Relaxed structures: Ba3ZrTi2O9

In Ba3ZrTi2O9, every Ti atom was replaced by Nb, Sn or Hf. Each began in the structure of Ba3ZrTi2O9, and the atoms and the lattice relaxed within its symmetry.

Ba3ZrTi2O9 (P4mm), unstable to distortion according to a learned potential, relaxed in r2SCAN (VASP):
{"group": "P4mm", "cell": {"a": 4.081, "c": 12.189}, "sites": [["Ba", "1b", 0.5, 0.5, 0.1922], ["Ba", "1b", 0.5, 0.5, 0.5164], ["Ba", "1b", 0.5, 0.5, 0.8693], ["O", "1a", 0, 0, 0.1883], ["O", "1a", 0, 0, 0.5118], ["O", "1a", 0, 0, 0.866], ["O", "2c", 0, 0.5, 0.0271], ["O", "2c", 0, 0.5, 0.3528], ["O", "2c", 0, 0.5, 0.6869], ["Ti", "1a", 0, 0, 0.0313], ["Ti", "1a", 0, 0, 0.3567], ["Zr", "1a", 0, 0, 0.6944]]}

Ba3ZrNb2O9 (P4/mmm), relaxed in r2SCAN (VASP):
{"group": "P4/mmm", "cell": {"a": 4.13, "c": 12.434}, "sites": [["Ba", "1c", 0.5, 0.5, 0], ["Ba", "2h", 0.5, 0.5, 0.3306], ["Nb", "2g", 0, 0, 0.1634], ["O", "1a", 0, 0, 0], ["O", "2e", 0, 0.5, 0.5], ["O", "2g", 0, 0, 0.3289], ["O", "4i", 0, 0.5, 0.164], ["Zr", "1b", 0, 0, 0.5]]}

Ba3ZrSn2O9 (P4/mmm), relaxed in r2SCAN (VASP):
{"group": "P4/mmm", "cell": {"a": 4.168, "c": 12.434}, "sites": [["Ba", "1c", 0.5, 0.5, 0], ["Ba", "2h", 0.5, 0.5, 0.3304], ["O", "1a", 0, 0, 0], ["O", "2e", 0, 0.5, 0.5], ["O", "2g", 0, 0, 0.3307], ["O", "4i", 0, 0.5, 0.1659], ["Sn", "2g", 0, 0, 0.1655], ["Zr", "1b", 0, 0, 0.5]]}

Ba3ZrHf2O9 (P4/mmm), relaxed in r2SCAN (VASP):
{"group": "P4/mmm", "cell": {"a": 4.177, "c": 12.535}, "sites": [["Ba", "1c", 0.5, 0.5, 0], ["Ba", "2h", 0.5, 0.5, 0.332], ["Hf", "2g", 0, 0, 0.1659], ["O", "1a", 0, 0, 0], ["O", "2e", 0, 0.5, 0.5], ["O", "2g", 0, 0, 0.3314], ["O", "4i", 0, 0.5, 0.166], ["Zr", "1b", 0, 0, 0.5]]}

Ba3ZrHf2O9 (P4/mmm), held on the lattice of Ba3ZrTi2O9, relaxed in r2SCAN (VASP):
{"group": "P4/mmm", "cell": {"a": 4.081, "c": 12.192}, "sites": [["Ba", "1c", 0.5, 0.5, 0], ["Ba", "2h", 0.5, 0.5, 0.3323], ["Hf", "2g", 0, 0, 0.166], ["O", "1a", 0, 0, 0], ["O", "2e", 0, 0.5, 0.5], ["O", "2g", 0, 0, 0.3318], ["O", "4i", 0, 0.5, 0.1661], ["Zr", "1b", 0, 0, 0.5]]}
